Relaxed structures: Ge5Si7

In Ge5Si7, every Ge atom was replaced by C or Sn. Each began in the structure of Ge5Si7, and the atoms and the lattice relaxed within its symmetry.

Sn5Si7 (P3m1), held on the lattice of Ge5Si7, relaxed in PBEsol (GPAW):
{"group": "P3m1", "cell": {"a": 3.899, "c": 19.317}, "sites": [["Si", "1a", 0, 0, 0.1536], ["Si", "1a", 0, 0, 0.351], ["Si", "1c", "2/3", "1/3", 0.1781], ["Si", "1c", "2/3", "1/3", 0.523], ["Si", "1c", "2/3", "1/3", 0.6379], ["Si", "1c", "2/3", "1/3", 0.8651], ["Si", "1c", "2/3", "1/3", 0.9801], ["Sn", "1a", 0, 0, 0.0267], ["Sn", "1a", 0, 0, 0.4763], ["Sn", "1a", 0, 0, 0.684], ["Sn", "1a", 0, 0, 0.8191], ["Sn", "1c", "2/3", "1/3", 0.305]]}
